Crystal record: Ga2Al3P2Bi3 (R3m)

This crystal was built from Ga2Al3P2Sb3 (R3m; itself made from AlSb by substitution) by replacing Sb by Bi.

The geometry is from r2SCAN (our DFT code, 500 eV cutoff) under symmetry constraints. Single-point runs followed with the hybrid PBEsol0 (VASP).

Computing times, on virtual CPUs of a shared AMD EPYC server
Method | k-points | One run
r2SCAN (our DFT code) | 7×7×7 | 2.4 min on 1 CPU
r2SCAN+SOC (our DFT code) | 7×7×7 | 3.1 min on 2 CPUs
mTASK (VASP) | 7×7×7 | not given
PBEsol0 (VASP) | 4×4×4 | not given
HSE06 (our DFT code) | 7×7×7 | 60 s on 12 CPUs
One run is the wall time to compute the 10-atom cell from scratch, at fixed geometry with those k-points, plus any analysis of its bands, orbitals and charges, which differs between methods.

Spin-orbit coupling is left out of the properties listed below, though the crystal holds Bi. The formation energy's elemental references include orthorhombic P. For the thermal conductivity, force constants were fitted to randomly displaced supercells, with k-meshes of their own, for the phonons' Boltzmann equation with three-phonon, four-phonon and isotope scattering. The crystal is perfect, ordered and at its 0 K volume, and conduction and scattering by electrons are left out. With r2SCAN or PBEsol, half of about 90 measured crystals came within a fifth and nine in ten within a factor of 2, not counting the softest and most anharmonic, for which no value is given. Where a gap was too narrow for Born charges, long-range dipole forces are left out, which in tests changed a value by up to about 10%. A random alloy can conduct several times less than an ordered one, and tens of times less if its masses differ widely. A learned potential lacks long-range dipole forces, and is typically 10 to 25% from DFT. PBEsol0 is a global hybrid on PBEsol.

Trigonal, R3m (No. 160, hexagonal axes), with a = 4.227 Å, c = 52.296 Å
Al 3a (0, 0, 0.9998), 3a (0, 0, 0.4059), 3a (0, 0, 0.2028)
P 3a (0, 0, 0.7514), 3a (0, 0, 0.5484)
Ga 3a (0, 0, 0.7968), 3a (0, 0, 0.5938)
Bi 3a (0, 0, 0.3534), 3a (0, 0, 0.1503), 3a (0, 0, 0.9474)

Property | r2SCAN | PBEsol0
Band gap (eV) | 0.00 | 0.62
Formation energy (eV/atom) | −0.153 | n/a
Volume per atom (Å³) | 26.98 | n/a
Mean lattice thermal conductivity at 300 K (W/(m K)) | 12.4 | n/a

It has no band gap in r2SCAN. PBEsol in our DFT code disagrees on the mean lattice thermal conductivity at 300 K, giving 8.3 W/(m K).

At 0 K, r2SCAN finds no imaginary vibration at the zone centre.